Computed properties of CsK2Na2H5 (C2/m)

This crystal was built from CsK4H5 (C2/m) by replacing 50% of the K by Na in an ordered pattern.

r2SCAN: meta-GGA DFT (our DFT code), gave the structure
HSE06: hybrid DFT (our DFT code), at the r2SCAN geometry
PBEsol: plane-wave DFT (our DFT code), relaxed for itself

Computing times, on virtual CPUs of a shared AMD EPYC server
Method | k-points | One run
r2SCAN (our DFT code) | 7×7×7 | 79 s on 1 CPU
PBEsol (our DFT code) | 7×7×7 | 46 s on 1 CPU
r2SCAN+D3(BJ) (our DFT code) | 7×7×7 | 38 s on 1 CPU
HSE06 (our DFT code) | 4×4×4 | 23 s on 2 CPUs
DD-RSH-CAM (VASP) | 4×4×4 | not given
One run is the wall time to compute the 10-atom cell from scratch, at fixed geometry with those k-points, plus any analysis of its bands, orbitals and charges, which differs between methods. One run of DD-RSH-CAM (VASP) leaves out the run for its permittivity.

The crystal is monoclinic, C2/m (No. 12), with a = 12.822 Å, b = 3.713 Å, c = 10.165 Å, β = 115.2°. Its sites are H 2c (0, 0, 1/2), 4i (0.2220, 0, 0.3086), 4i (0.4042, 0, 0.1644); Na 4i (0.1667, 0, 0.7495); K 4i (0.3939, 0, 0.5938); Cs 2a (0, 0, 0).

At 0 K, r2SCAN finds no imaginary vibration at the zone centre. Its r2SCAN energy of mixing from CsK4H5 and CsNa4H5 in the C2/m structure is +25 meV/atom.

Property | r2SCAN | HSE06 | PBEsol
Band gap (eV) | 2.99 | 3.55 | 2.39
Formation energy (eV/atom) | −0.224 | n/a | −0.161
Volume per atom (Å³) | 21.89 | n/a | 21.12
Mean static permittivity | 9.7 | n/a | 11.2
Bulk modulus (GPa) | n/a | n/a | 12
Harmonic-mean electron mass (m_e) | 0.647 | n/a | 0.590

In r2SCAN the gap is indirect; the valence edge is mainly H s; the conduction edge is mainly Na s and Cs d. The hybrid DD-RSH-CAM in the program VASP disagrees on the band gap, giving 5.56 eV. Local-orbital LDA in the program CP2K disagrees on the volume per atom, giving 18.48 Å³.